Relaxed structures: Zn3SO2

In Zn3SO2, every O atom was replaced by Se or Te. Each began in the structure of Zn3SO2, and the atoms and the lattice relaxed within its symmetry.

Zn3SO2 (Cmc21), relaxed in PBEsol (VASP):
{"group": "Cmc2_1", "cell": {"a": 10.279, "b": 5.871, "c": 5.536}, "sites": [["O", "8b", 0.1734, 0.1625, 0.8802], ["S", "4a", 0, 0.3193, 0.377], ["Zn", "4a", 0, 0.2926, 0.9598], ["Zn", "8b", 0.1862, 0.1479, 0.5219]]}

Zn3Se2S (Cmc21), relaxed in PBEsol (VASP):
{"group": "Cmc2_1", "cell": {"a": 11.749, "b": 6.78, "c": 6.429}, "sites": [["S", "4a", 0, 0.3376, 0.1224], ["Se", "8b", 0.1648, 0.1683, 0.6229], ["Zn", "4a", 0, 0.3447, 0.4852], ["Zn", "8b", 0.1607, 0.173, 0.0028]]}
